Relaxed structures: KAu4In6

In KAu4In6, every Au atom was replaced by Cu or Ag. Each began in the structure of KAu4In6, and the atoms and the lattice relaxed within its symmetry.

KAu4In6 (P-6m2), relaxed in PBEsol (VASP):
{"group": "P-6m2", "cell": {"a": 8.117, "c": 4.386}, "sites": [["Au", "1c", "1/3", "2/3", 0], ["Au", "3k", 0.4103, 0.2052, 0.5], ["In", "3j", 0.534, 0.068, 0], ["In", "3k", 0.1959, 0.3918, 0.5], ["K", "1a", 0, 0, 0]]}

KAu4In6 (P-6m2), relaxed in LAK (VASP):
{"group": "P-6m2", "cell": {"a": 8.598, "c": 4.364}, "sites": [["Au", "1c", "1/3", "2/3", 0], ["Au", "3k", 0.377, 0.1885, 0.5], ["In", "3j", 0.5374, 0.0749, 0], ["In", "3k", 0.2002, 0.4003, 0.5], ["K", "1a", 0, 0, 0]]}

KAu4In6 (P-6m2), relaxed in LDA (SIESTA):
{"group": "P-6m2", "cell": {"a": 8.031, "c": 4.345}, "sites": [["Au", "1c", "1/3", "2/3", 0], ["Au", "3k", 0.4138, 0.2069, 0.5], ["In", "3j", 0.5335, 0.0669, 0], ["In", "3k", 0.1941, 0.3882, 0.5], ["K", "1a", 0, 0, 0]]}

KCu4In6 (P-6m2), relaxed in PBEsol (VASP):
{"group": "P-6m2", "cell": {"a": 7.716, "c": 4.329}, "sites": [["Cu", "1c", "1/3", "2/3", 0], ["Cu", "3k", 0.4389, 0.2194, 0.5], ["In", "3j", 0.5332, 0.0664, 0], ["In", "3k", 0.1945, 0.3891, 0.5], ["K", "1a", 0, 0, 0]]}

KCu4In6 (P-6m2), relaxed in LDA (SIESTA):
{"group": "P-6m2", "cell": {"a": 7.573, "c": 4.299}, "sites": [["Cu", "1c", "1/3", "2/3", 0], ["Cu", "3k", 0.4406, 0.2203, 0.5], ["In", "3j", 0.5328, 0.0656, 0], ["In", "3k", 0.1922, 0.3844, 0.5], ["K", "1a", 0, 0, 0]]}

KAg4In6 (P-6m2), relaxed in PBEsol (VASP):
{"group": "P-6m2", "cell": {"a": 8.097, "c": 4.494}, "sites": [["Ag", "1c", "1/3", "2/3", 0], ["Ag", "3k", 0.4197, 0.2099, 0.5], ["In", "3j", 0.5349, 0.0698, 0], ["In", "3k", 0.1982, 0.3965, 0.5], ["K", "1a", 0, 0, 0]]}

KAg4In6 (P-6m2), relaxed in LAK (VASP):
{"group": "P-6m2", "cell": {"a": 8.453, "c": 4.721}, "sites": [["Ag", "1c", "1/3", "2/3", 0], ["Ag", "3k", 0.4155, 0.2078, 0.5], ["In", "3j", 0.5366, 0.0733, 0], ["In", "3k", 0.2013, 0.4026, 0.5], ["K", "1a", 0, 0, 0]]}

KAg4In6 (P-6m2), relaxed in LDA (SIESTA):
{"group": "P-6m2", "cell": {"a": 7.986, "c": 4.446}, "sites": [["Ag", "1c", "1/3", "2/3", 0], ["Ag", "3k", 0.4217, 0.2109, 0.5], ["In", "3j", 0.5345, 0.069, 0], ["In", "3k", 0.1963, 0.3925, 0.5], ["K", "1a", 0, 0, 0]]}

KCu4In6 (P-6m2), held on the lattice of KAu4In6, relaxed in r2SCAN (VASP):
{"group": "P-6m2", "cell": {"a": 8.21, "c": 4.39}, "sites": [["Cu", "1c", "1/3", "2/3", 0], ["Cu", "3k", 0.4539, 0.227, 0.5], ["In", "3j", 0.5342, 0.0684, 0], ["In", "3k", 0.2012, 0.4025, 0.5], ["K", "1a", 0, 0, 0]]}

KCu4In6 (P-6m2), held on the lattice of KAu4In6, relaxed in PBEsol (VASP):
{"group": "P-6m2", "cell": {"a": 8.117, "c": 4.386}, "sites": [["Cu", "1c", "1/3", "2/3", 0], ["Cu", "3k", 0.4521, 0.2261, 0.5], ["In", "3j", 0.5341, 0.0682, 0], ["In", "3k", 0.2, 0.4, 0.5], ["K", "1a", 0, 0, 0]]}

KCu4In6 (P-6m2), held on the lattice of KAu4In6, relaxed in LDA (SIESTA):
{"group": "P-6m2", "cell": {"a": 8.032, "c": 4.346}, "sites": [["Cu", "1c", "1/3", "2/3", 0], ["Cu", "3k", 0.4535, 0.2267, 0.5], ["In", "3j", 0.534, 0.068, 0], ["In", "3k", 0.1982, 0.3963, 0.5], ["K", "1a", 0, 0, 0]]}
